Trigonal LiMg2Co3O8 from first principles

LiMg2Co3O8 was derived from LiMg2Mn3O8 (R3m) by replacing Mn by Co.

PBEsol: plane-wave DFT (VASP), gave the structure
SevenNet-0: machine-learned potential, relaxed for itself
LAK: meta-GGA DFT (VASP), at the PBEsol geometry

Computing times, on virtual CPUs of a shared server
Method | k-points | One run
PBEsol (VASP) | 7×7×7 | 2.3 min on 6 CPUs
LAK (VASP) | 7×7×7 | 19 min on 12 CPUs
SevenNet-0 | n/a | under 1 s on 1 CPU
One run is the wall time to compute the 14-atom cell from scratch, at fixed geometry with those k-points, plus any analysis of its bands, orbitals and charges, which differs between methods.

PBEsol often misses the gap of magnetic compounds like this one. Bulk LiMg2Co3O8 was computed with parallel spins. At its relaxed geometry under PBEsol, one antiparallel start ends within 15 meV per magnetic atom, so the true order is left open.

Property | Method and value
Formation energy (eV/atom) | PBEsol gives −1.718
Spin moment per atom (μB) | PBEsol gives 0.14, LAK gives 0.68
Volume per atom (Å³) | PBEsol gives 9.49, SevenNet-0 gives 9.97
Bulk modulus (GPa) | SevenNet-0 gives 92

It has no band gap in PBEsol, and the states at the Fermi level are mainly Co d and O p.

At 0 K, SevenNet-0 finds no imaginary vibration at the zone centre.

The crystal is trigonal (R3m). Its primitive cell in POSCAR format:
LiMg2Co3O8
1.0
0 3.2905 -4.7243
2.8497 -1.6453 -4.7243
-2.8497 -1.6453 -4.7243
Li O Mg Co
1 8 2 3
Direct
0.1187 0.1187 0.1187
0.7376 0.7376 0.7376
0.7465 0.7465 0.2936
0.7465 0.2936 0.7465
0.2936 0.7465 0.7465
0.2504 0.7086 0.2504
0.7086 0.2504 0.2504
0.2504 0.2504 0.7086
0.2649 0.2649 0.2649
0.8801 0.8801 0.8801
0.4999 0.4999 0.4999
0.0039 0.4995 0.4995
0.4995 0.0039 0.4995
0.4995 0.4995 0.0039